Relaxed structures: InGaAl3P5

In InGaAl3P5, every P atom was replaced by As or Sb. Each began in the structure of InGaAl3P5, and the atoms and the lattice relaxed within its symmetry.

InGaAl3P5 (Imm2), relaxed in r2SCAN+SOC (our DFT code):
{"group": "Imm2", "cell": {"a": 3.927, "b": 3.927, "c": 27.807}, "sites": [["Al", "2b", 0, 0.5, 0.2045], ["Al", "2b", 0, 0.5, 0.8017], ["Al", "2b", 0, 0.5, 0.9953], ["Ga", "2b", 0, 0.5, 0.3985], ["In", "2b", 0, 0.5, 0.5999], ["P", "2a", 0, 0, 0.043], ["P", "2a", 0, 0, 0.2532], ["P", "2a", 0, 0, 0.447], ["P", "2a", 0, 0, 0.6568], ["P", "2a", 0, 0, 0.85]]}

InGaAl3As5 (Imm2), relaxed in r2SCAN (our DFT code):
{"group": "Imm2", "cell": {"a": 4.072, "b": 4.072, "c": 28.81}, "sites": [["Al", "2b", 0, 0.5, 0.2043], ["Al", "2b", 0, 0.5, 0.8015], ["Al", "2b", 0, 0.5, 0.9956], ["As", "2a", 0, 0, 0.0434], ["As", "2a", 0, 0, 0.253], ["As", "2a", 0, 0, 0.4473], ["As", "2a", 0, 0, 0.6565], ["As", "2a", 0, 0, 0.8498], ["Ga", "2b", 0, 0.5, 0.3985], ["In", "2b", 0, 0.5, 0.6]]}

InGaAl3As5 (Imm2), relaxed in PBEsol (our DFT code):
{"group": "Imm2", "cell": {"a": 4.069, "b": 4.069, "c": 28.731}, "sites": [["Al", "2b", 0, 0.5, 0.2042], ["Al", "2b", 0, 0.5, 0.8015], ["Al", "2b", 0, 0.5, 0.9957], ["As", "2a", 0, 0, 0.0436], ["As", "2a", 0, 0, 0.2529], ["As", "2a", 0, 0, 0.4472], ["As", "2a", 0, 0, 0.6563], ["As", "2a", 0, 0, 0.85], ["Ga", "2b", 0, 0.5, 0.3986], ["In", "2b", 0, 0.5, 0.6]]}

InGaAl3As5 (Imm2), relaxed in r2SCAN+SOC (our DFT code):
{"group": "Imm2", "cell": {"a": 4.072, "b": 4.072, "c": 28.807}, "sites": [["Al", "2a", 0, 0, 0.2043], ["Al", "2a", 0, 0, 0.8015], ["Al", "2a", 0, 0, 0.9957], ["As", "2b", 0, 0.5, 0.0434], ["As", "2b", 0, 0.5, 0.2529], ["As", "2b", 0, 0.5, 0.4473], ["As", "2b", 0, 0.5, 0.6565], ["As", "2b", 0, 0.5, 0.8498], ["Ga", "2a", 0, 0, 0.3986], ["In", "2a", 0, 0, 0.6]]}

InGaAl3As5 (Imm2), relaxed in HSE06 (our DFT code):
{"group": "Imm2", "cell": {"a": 4.074, "b": 4.075, "c": 28.863}, "sites": [["Al", "2a", 0, 0, 0.2042], ["Al", "2a", 0, 0, 0.8014], ["Al", "2a", 0, 0, 0.9958], ["As", "2b", 0, 0.5, 0.0436], ["As", "2b", 0, 0.5, 0.2528], ["As", "2b", 0, 0.5, 0.4474], ["As", "2b", 0, 0.5, 0.6564], ["As", "2b", 0, 0.5, 0.8498], ["Ga", "2a", 0, 0, 0.3986], ["In", "2a", 0, 0, 0.6]]}

InGaAl3Sb5 (Imm2), relaxed in r2SCAN+SOC (our DFT code):
{"group": "Imm2", "cell": {"a": 4.42, "b": 4.42, "c": 31.128}, "sites": [["Al", "2b", 0, 0.5, 0.2036], ["Al", "2b", 0, 0.5, 0.8016], ["Al", "2b", 0, 0.5, 0.9962], ["Ga", "2b", 0, 0.5, 0.3988], ["In", "2b", 0, 0.5, 0.5999], ["Sb", "2a", 0, 0, 0.0445], ["Sb", "2a", 0, 0, 0.2526], ["Sb", "2a", 0, 0, 0.4473], ["Sb", "2a", 0, 0, 0.6552], ["Sb", "2a", 0, 0, 0.8503]]}

InGaAl3Sb5 (Imm2), relaxed in TM (VASP):
{"group": "Imm2", "cell": {"a": 4.394, "b": 4.397, "c": 30.918}, "sites": [["Al", "2a", 0, 0, 0.2036], ["Al", "2a", 0, 0, 0.8017], ["Al", "2a", 0, 0, 0.996], ["Ga", "2a", 0, 0, 0.399], ["In", "2a", 0, 0, 0.5998], ["Sb", "2b", 0, 0.5, 0.0443], ["Sb", "2b", 0, 0.5, 0.2526], ["Sb", "2b", 0, 0.5, 0.4472], ["Sb", "2b", 0, 0.5, 0.6552], ["Sb", "2b", 0, 0.5, 0.8505]]}

InGaAl3As5 (Imm2), held on the lattice of InGaAl3P5, relaxed in r2SCAN (our DFT code):
{"group": "Imm2", "cell": {"a": 3.927, "b": 3.928, "c": 27.81}, "sites": [["Al", "2b", 0, 0.5, 0.2045], ["Al", "2b", 0, 0.5, 0.8016], ["Al", "2b", 0, 0.5, 0.9954], ["As", "2a", 0, 0, 0.043], ["As", "2a", 0, 0, 0.2531], ["As", "2a", 0, 0, 0.4471], ["As", "2a", 0, 0, 0.6568], ["As", "2a", 0, 0, 0.8499], ["Ga", "2b", 0, 0.5, 0.3985], ["In", "2b", 0, 0.5, 0.6]]}

InGaAl3As5 (Imm2), held on the lattice of InGaAl3P5, relaxed in PBEsol (our DFT code):
{"group": "Imm2", "cell": {"a": 3.92, "b": 3.921, "c": 27.712}, "sites": [["Al", "2b", 0, 0.5, 0.2044], ["Al", "2b", 0, 0.5, 0.8016], ["Al", "2b", 0, 0.5, 0.9955], ["As", "2a", 0, 0, 0.0432], ["As", "2a", 0, 0, 0.253], ["As", "2a", 0, 0, 0.4471], ["As", "2a", 0, 0, 0.6567], ["As", "2a", 0, 0, 0.85], ["Ga", "2b", 0, 0.5, 0.3985], ["In", "2b", 0, 0.5, 0.5999]]}

InGaAl3As5 (Imm2), held on the lattice of InGaAl3P5, relaxed in r2SCAN+SOC (our DFT code):
{"group": "Imm2", "cell": {"a": 3.927, "b": 3.927, "c": 27.807}, "sites": [["Al", "2b", 0, 0.5, 0.2045], ["Al", "2b", 0, 0.5, 0.8016], ["Al", "2b", 0, 0.5, 0.9955], ["As", "2a", 0, 0, 0.0431], ["As", "2a", 0, 0, 0.2531], ["As", "2a", 0, 0, 0.4471], ["As", "2a", 0, 0, 0.6568], ["As", "2a", 0, 0, 0.8499], ["Ga", "2b", 0, 0.5, 0.3985], ["In", "2b", 0, 0.5, 0.6]]}

InGaAl3As5 (Imm2), held on the lattice of InGaAl3P5, relaxed in HSE06 (our DFT code):
{"group": "Imm2", "cell": {"a": 3.926, "b": 3.926, "c": 27.823}, "sites": [["Al", "2b", 0, 0.5, 0.2044], ["Al", "2b", 0, 0.5, 0.8015], ["Al", "2b", 0, 0.5, 0.9956], ["As", "2a", 0, 0, 0.0433], ["As", "2a", 0, 0, 0.253], ["As", "2a", 0, 0, 0.4472], ["As", "2a", 0, 0, 0.6567], ["As", "2a", 0, 0, 0.8498], ["Ga", "2b", 0, 0.5, 0.3985], ["In", "2b", 0, 0.5, 0.6]]}
